Tetragonal CuGaBSe4 from first principles

CuGaBSe4 was derived from CuGaBTe4 (I-4; itself made from ZnGa2S4 by substitution) by replacing Te by Se.

Structure relaxed by PBE in the program VASP. Relaxed separately: the machine-learned potential MACE-MPA-0.

Computing times, on virtual CPUs of a shared server
Method | k-points | One run
PBE (VASP) | 9×9×9 | 2.6 min on 6 CPUs
MACE-MPA-0 | n/a | under 1 s on 1 CPU
One run is the wall time to compute the 7-atom cell from scratch, at fixed geometry with those k-points, plus any analysis of its bands, orbitals and charges, which differs between methods.

The density of states is a broadened average over interpolated bands, and can be 20% or more from the value at the Fermi level itself.

The crystal is tetragonal (I-4). Its primitive cell in fractional coordinates:
a, b, c = 6.705, 6.705, 6.705 Å; α, β, γ = 135.26°, 135.26°, 65.12°
B 0.75 0.25 0.5
Cu 0.5 0.5 0
Ga 0.25 0.75 0.5
Se 0.0729 0.1346 0.4657
Se 0.3928 0.9271 0.0617
Se 0.6689 0.6072 0.5343
Se 0.8654 0.3311 0.9383

At 0 K, MACE-MPA-0 finds no imaginary vibration in a supercell of 56 atoms.

Property | Method and value
Formation energy (eV/atom) | PBE gives −0.261, MACE-MPA-0 gives −0.269
Volume per atom (Å³) | PBE gives 21.02, MACE-MPA-0 gives 21.04
Bulk modulus (GPa) | MACE-MPA-0 gives 42
Density of states at E_F (states/eV per atom) | PBE gives 0.45

It has no band gap in PBE, and the states at the Fermi level are mainly Se p and Cu d.